Relaxed structures: CoSi

Films of CoSi with (001) faces were cut to different thicknesses. Each has the bulk's composition, and bare surfaces. The in-plane lattice was held at the bulk's, and all atoms relaxed.

The (001) surface of CoSi (P213), 6.6 Å film, relaxed in r2SCAN (VASP):
12
Lattice="4.3832 0 0 0 4.3832 0 0 0 18.3151" pbc="T T F"
Si 3.761 1.487 6.633
Co 1.555 0.675 6.657
Si 1.499 2.871 7.242
Co 3.716 3.708 7.428
Co 2.824 1.567 8.748
Si 0.66 0.676 8.759
Co 0.632 2.816 9.567
Si 2.851 3.707 9.556
Co 1.525 0.675 10.887
Si 3.69 1.512 11.074
Si 1.57 2.897 11.682
Co 3.746 3.708 11.658

The (001) surface of CoSi (P213), 8.8 Å film, relaxed in r2SCAN (VASP):
16
Lattice="4.3832 0 0 0 4.3832 0 0 0 20.5144" pbc="T T F"
Co 1.592 0.684 6.649
Si 3.794 1.485 6.617
Si 1.532 2.881 7.255
Co 3.756 3.714 7.447
Co 2.848 1.557 8.732
Si 0.695 0.687 8.754
Co 0.643 2.826 9.603
Si 2.867 3.698 9.559
Co 1.548 0.635 10.912
Si 3.707 1.507 10.955
Si 1.496 2.878 11.761
Co 3.727 3.749 11.783
Co 2.818 1.523 13.068
Si 0.66 0.69 13.26
Co 0.599 2.875 13.866
Si 2.781 3.677 13.898

The (001) surface of CoSi (P213), 11.0 Å film, relaxed in r2SCAN (VASP):
20
Lattice="4.3832 0 0 0 4.3832 0 0 0 22.7138" pbc="T T F"
Co 1.567 0.685 6.648
Si 3.772 1.484 6.619
Si 1.511 2.883 7.256
Co 3.738 3.713 7.446
Co 2.829 1.562 8.733
Si 0.675 0.687 8.754
Co 0.621 2.826 9.617
Si 2.853 3.702 9.563
Co 1.534 0.639 10.909
Si 3.682 1.506 10.953
Si 1.491 2.878 11.761
Co 3.725 3.745 11.805
Co 2.813 1.557 13.097
Si 0.661 0.681 13.151
Co 0.637 2.821 13.98
Si 2.867 3.696 13.96
Co 1.546 0.67 15.268
Si 3.703 1.5 15.458
Si 1.58 2.899 16.095
Co 3.758 3.698 16.066

The (001) surface of CoSi (P213), 11.0 Å film, relaxed in PBEsol (GPAW):
20
Lattice="4.3987 0 0 0 4.3987 0 0 0 22.7138" pbc="T T F"
Co 1.568 0.683 6.637
Si 3.781 1.482 6.597
Si 1.516 2.89 7.236
Co 3.751 3.723 7.431
Si 0.679 0.688 8.747
Co 2.84 1.567 8.726
Co 0.627 2.835 9.611
Si 2.866 3.714 9.553
Co 1.539 0.641 10.908
Si 3.694 1.509 10.952
Si 1.495 2.889 11.762
Co 3.739 3.758 11.806
Co 2.826 1.564 13.103
Si 0.666 0.685 13.16
Co 0.641 2.831 13.988
Si 2.879 3.71 13.966
Co 1.552 0.676 15.283
Si 3.715 1.508 15.478
Si 1.582 2.916 16.117
Co 3.767 3.716 16.077

The (001) surface of CoSi (P213), 13.2 Å film, relaxed in r2SCAN (VASP):
24
Lattice="4.3832 0 0 0 4.3832 0 0 0 24.9131" pbc="T T F"
Si 3.798 1.484 6.626
Co 1.595 0.683 6.66
Si 1.534 2.882 7.262
Co 3.76 3.712 7.454
Co 2.853 1.56 8.739
Si 0.697 0.686 8.76
Co 0.638 2.824 9.62
Si 2.871 3.7 9.568
Co 1.553 0.639 10.912
Si 3.702 1.507 10.957
Si 1.507 2.877 11.767
Co 3.746 3.746 11.816
Si 0.684 0.685 13.146
Co 2.829 1.554 13.097
Co 0.639 2.831 14.001
Si 2.873 3.698 13.956
Co 1.553 0.633 15.293
Si 3.704 1.508 15.345
Si 1.494 2.877 16.153
Co 3.722 3.751 16.175
Co 2.815 1.521 17.459
Si 0.657 0.69 17.651
Co 0.597 2.874 18.253
Si 2.776 3.675 18.288

The (001) surface of CoSi (P213), 13.2 Å film, relaxed in PBEsol (GPAW):
24
Lattice="4.3987 0 0 0 4.3987 0 0 0 24.9131" pbc="T T F"
Co 1.594 0.683 6.641
Si 3.806 1.484 6.595
Si 1.537 2.891 7.234
Co 3.771 3.724 7.429
Si 0.699 0.689 8.746
Co 2.863 1.568 8.724
Co 0.642 2.836 9.609
Si 2.883 3.714 9.552
Co 1.557 0.642 10.905
Si 3.711 1.512 10.95
Si 1.511 2.889 11.762
Co 3.758 3.761 11.813
Co 2.84 1.562 13.1
Si 0.689 0.69 13.151
Co 0.642 2.841 14.008
Si 2.887 3.711 13.963
Co 1.557 0.636 15.304
Si 3.715 1.514 15.361
Si 1.5 2.889 16.167
Co 3.735 3.767 16.189
Co 2.827 1.524 17.484
Si 0.662 0.692 17.679
Co 0.606 2.883 18.272
Si 2.792 3.683 18.318
